Relaxed structures: Ge3Si3N8

The amount of O in Ge3Si3N8 was varied, by putting it in place of one N atom (next to 3 Ge) in cells of 42, 28 and 14 atoms. In each cell the atoms and the lattice relaxed.

O substituting for N (next to 3 Ge) in Ge3Si3N8 (P-6), 4.17% O, relaxed in PBEsol (Quantum ESPRESSO):
{"group": "P-6", "cell": {"a": 7.876, "c": 9.002}, "sites": [["Ge", "3j", 0.3877, 0.2242, 0], ["Ge", "6l", 0.3993, 0.2292, 0.3342], ["N", "1d", "1/3", "2/3", 0.5], ["N", "2h", "1/3", "2/3", 0.1672], ["N", "2i", "2/3", "1/3", 0.3301], ["N", "3j", 0.0432, 0.3455, 0], ["N", "3k", 0.3141, 0.2979, 0.5], ["N", "6l", 0.039, 0.3471, 0.3339], ["N", "6l", 0.3114, 0.2963, 0.169], ["O", "1e", "2/3", "1/3", 0], ["Si", "3k", 0.1748, 0.414, 0.5], ["Si", "6l", 0.1752, 0.4145, 0.1676]]}

O substituting for N (next to 3 Ge) in Ge3Si3N8 (P-6), 6.25% O, spin-polarized, relaxed in PBEsol (Quantum ESPRESSO):
{"group": "P-6", "cell": {"a": 7.901, "c": 5.997}, "sites": [["Ge", "3j", 0.2791, 0.1099, 0], ["Ge", "3k", 0.267, 0.1049, 0.5], ["N", "1b", 0, 0, 0.5], ["N", "2h", "1/3", "2/3", 0.2505], ["N", "3j", 0.0118, 0.6345, 0], ["N", "3k", 0.0151, 0.643, 0.5], ["N", "6l", 0.3546, 0.0365, 0.2534], ["O", "1a", 0, 0, 0], ["Si", "6l", 0.0815, 0.5722, 0.2512]]}

O substituting for N (next to 3 Ge) in Ge3Si3N8 (P-6), 12.5% O, relaxed in PBEsol (Quantum ESPRESSO):
{"group": "P-6", "cell": {"a": 7.975, "c": 2.998}, "sites": [["Ge", "3j", 0.2786, 0.1122, 0], ["N", "1d", "1/3", "2/3", 0.5], ["N", "3j", 0.014, 0.6365, 0], ["N", "3k", 0.3558, 0.0369, 0.5], ["O", "1a", 0, 0, 0], ["Si", "3k", 0.083, 0.5712, 0.5]]}
